Crystal record: Cu6AlBi (Pmm2)

This crystal was built from Cu6GaBi (Pmm2; itself made from Ag3Sn by substitution) by replacing Ga by Al.

VASP relaxed the cell in r2SCAN, with PBE PAW potentials (Al, Cu, Bi_d), a 500 eV cutoff, Gaussian smearing of 0.1 eV. A copy was also relaxed with PBE (VASP) and the machine-learned potential PET-OMat-S.

Computing times, on virtual CPUs of a shared server
Method | k-points | One run
r2SCAN (VASP) | 9×6×8 | 3 min on 8 CPUs
PBE (VASP) | 9×6×8 | 3 min on 2 CPUs
PET-OMat-S | n/a | under 1 s on 1 CPU
One run is the wall time to compute the 8-atom cell from scratch, at fixed geometry with those k-points, plus any analysis of its bands, orbitals and charges, which differs between methods.

The density of states is a broadened average over interpolated bands, and can be 20% or more from the value at the Fermi level itself.

The crystal is orthorhombic (Pmm2). Its primitive cell in extended XYZ format, in Å:
8
Lattice="4.1755 0 0 0 5.7997 0 0 0 4.6355" pbc="T T T"
Cu 2.088 0 3.44
Cu 0 2.9 1.545
Cu 0 1.643 3.838
Cu 2.088 1.682 0.676
Cu 0 4.156 3.838
Cu 2.088 4.118 0.676
Al 2.088 2.9 3.033
Bi 0 0 1.498

At 0 K, PET-OMat-S finds it unstable, with imaginary vibration in a supercell of 64 atoms (down to 37i cm⁻¹). In r2SCAN it is unstable against its elements.

Method | Formation energy (eV/atom) | Volume per atom (Å³) | Bulk modulus (GPa) | Density of states at E_F (states/eV per atom)
r2SCAN | 0.051 | 14.03 | n/a | 0.27
PBE | 0.026 | 14.61 | n/a | 0.30
PET-OMat-S | 0.034 | 14.38 | 96 | n/a

It has no band gap in r2SCAN, and the states at the Fermi level are mainly Cu d and Cu p.